Relaxed structures: Mo3ReSe8

In Mo3ReSe8, every Re atom was replaced by Ti, Nb or W. Each began in the structure of Mo3ReSe8, and the atoms and the lattice relaxed within its symmetry.

Mo3ReSe8 (Pmm2), relaxed in LDA (SIESTA):
{"group": "Pmm2", "cell": {"a": 3.242, "b": 12.688, "c": 5.649}, "sites": [["Mo", "1b", 0, 0.5, 0.1655], ["Mo", "1c", 0.5, 0, 0.3094], ["Mo", "1d", 0.5, 0.5, 0.667], ["Re", "1a", 0, 0, 0.8579], ["Se", "2g", 0, 0.1394, 0.1679], ["Se", "2g", 0, 0.3671, 0.8331], ["Se", "2h", 0.5, 0.1265, 0.6653], ["Se", "2h", 0.5, 0.3677, 0.3338]]}

Mo3TiSe8 (Pmm2), relaxed in LDA (SIESTA):
{"group": "Pmm2", "cell": {"a": 3.295, "b": 12.434, "c": 5.738}, "sites": [["Mo", "1b", 0, 0.5, 0.1653], ["Mo", "1c", 0.5, 0, 0.3378], ["Mo", "1d", 0.5, 0.5, 0.6653], ["Se", "2g", 0, 0.1317, 0.1685], ["Se", "2g", 0, 0.3665, 0.8323], ["Se", "2h", 0.5, 0.1343, 0.6697], ["Se", "2h", 0.5, 0.3664, 0.3325], ["Ti", "1a", 0, 0, 0.8257]]}

Mo3NbSe8 (Pmm2), relaxed in PBE+D3(BJ) (GPAW):
{"group": "Pmm2", "cell": {"a": 3.315, "b": 12.558, "c": 5.745}, "sites": [["Mo", "1b", 0, 0.5, 0.1667], ["Mo", "1c", 0.5, 0, 0.3361], ["Mo", "1d", 0.5, 0.5, 0.6667], ["Nb", "1a", 0, 0, 0.8299], ["Se", "2g", 0, 0.1327, 0.1703], ["Se", "2g", 0, 0.368, 0.8334], ["Se", "2h", 0.5, 0.1357, 0.6632], ["Se", "2h", 0.5, 0.368, 0.3335]]}

Mo3NbSe8 (Pmm2), relaxed in LDA (SIESTA):
{"group": "Pmm2", "cell": {"a": 3.307, "b": 12.484, "c": 5.73}, "sites": [["Mo", "1b", 0, 0.5, 0.1666], ["Mo", "1c", 0.5, 0, 0.3361], ["Mo", "1d", 0.5, 0.5, 0.6665], ["Nb", "1a", 0, 0, 0.8303], ["Se", "2g", 0, 0.1334, 0.1704], ["Se", "2g", 0, 0.3671, 0.8332], ["Se", "2h", 0.5, 0.1363, 0.6634], ["Se", "2h", 0.5, 0.3671, 0.3333]]}

Mo3WSe8 (Pmm2), relaxed in PBE+D3(BJ) (GPAW):
{"group": "Pmm2", "cell": {"a": 3.277, "b": 12.732, "c": 5.676}, "sites": [["Mo", "1b", 0, 0.5, 0.1667], ["Mo", "1c", 0.5, 0, 0.3323], ["Mo", "1d", 0.5, 0.5, 0.6667], ["Se", "2g", 0, 0.132, 0.167], ["Se", "2g", 0, 0.3686, 0.8334], ["Se", "2h", 0.5, 0.1318, 0.6662], ["Se", "2h", 0.5, 0.3686, 0.3334], ["W", "1a", 0, 0, 0.8343]]}

Mo3WSe8 (Pmm2), relaxed in LDA (SIESTA):
{"group": "Pmm2", "cell": {"a": 3.268, "b": 12.672, "c": 5.661}, "sites": [["Mo", "1b", 0, 0.5, 0.1675], ["Mo", "1c", 0.5, 0, 0.3315], ["Mo", "1d", 0.5, 0.5, 0.6674], ["Se", "2g", 0, 0.1326, 0.166], ["Se", "2g", 0, 0.3678, 0.8342], ["Se", "2h", 0.5, 0.1324, 0.6657], ["Se", "2h", 0.5, 0.3678, 0.3341], ["W", "1a", 0, 0, 0.8336]]}
